Relaxed structures: MoReS4

In MoReS4, every Re atom was replaced by Nb or Hf. Each began in the structure of MoReS4, and the atoms and the lattice relaxed within its symmetry.

MoHfS4 (P-6m2), held on the lattice of MoReS4, relaxed in PBE+D3(BJ) (VASP):
{"group": "P-6m2", "cell": {"a": 3.14, "c": 11.946}, "sites": [["Hf", "1c", "1/3", "2/3", 0], ["Mo", "1b", 0, 0, 0.5], ["S", "2g", 0, 0, 0.1396], ["S", "2h", "1/3", "2/3", 0.3693]]}
